Computed properties of Mn6GeSi (P4/mmm)

Mn6GeSi was modelled from Ru6GeSi (P4/mmm; itself made from Fe3Ge by substitution) by replacing Ru by Mn.

How was it computed?
PBE: plane-wave DFT (Quantum ESPRESSO), gave the structure
PET-OMat-S: machine-learned potential, relaxed for itself
LDA: all-electron DFT (FLEUR), at the PBE geometry

Computing times, on virtual CPUs of a shared server
Method | k-points | One run
PBE (Quantum ESPRESSO) | 9×9×5 | 2.6 min on 8 CPUs
LDA (FLEUR) | 9×9×5 | not given
PET-OMat-S | n/a | under 1 s on 1 CPU
One run is the wall time to compute the 8-atom cell from scratch, at fixed geometry with those k-points, plus any analysis of its bands, orbitals and charges, which differs between methods.

The density of states is a broadened average over interpolated bands, and can be 20% or more from the value at the Fermi level itself. The formation energy's elemental references include antiferromagnetic fcc Mn. Bulk Mn6GeSi was computed with parallel spins. At its relaxed geometry under PBE, one antiparallel start ends about 30 meV per magnetic atom lower, so the moment, gap and stability given are not the ground state's.

Where are the atoms?
data_Mn6GeSi
_symmetry_space_group_name_H-M 'P4/mmm'
_symmetry_Int_Tables_number 123
_cell_length_a 3.655
_cell_length_b 3.655
_cell_length_c 7.078
_cell_angle_alpha 90
_cell_angle_beta 90
_cell_angle_gamma 90
loop_
_atom_site_label
_atom_site_fract_x
_atom_site_fract_y
_atom_site_fract_z
Si1 0 0 0.5
Ge1 0 0 0
Mn1 0.5 0.5 0
Mn2 0 0.5 0.2577
Mn3 0.5 0.5 0.5

What is known of its stability?
At 0 K, PET-OMat-S finds no imaginary vibration in a supercell of 32 atoms.

What does the calculation predict?
Property | PBE | PET-OMat-S | LDA
Formation energy (eV/atom) | −0.130 | −0.226 | n/a
Spin moment per atom (μB) | 1.31 | n/a | 1.20
Volume per atom (Å³) | 11.82 | 11.97 | n/a
Bulk modulus (GPa) | n/a | 143 | n/a
Density of states at E_F (states/eV per atom) | 1.10 | n/a | 1.20

It has no band gap in PBE, and the states at the Fermi level are mainly Mn d.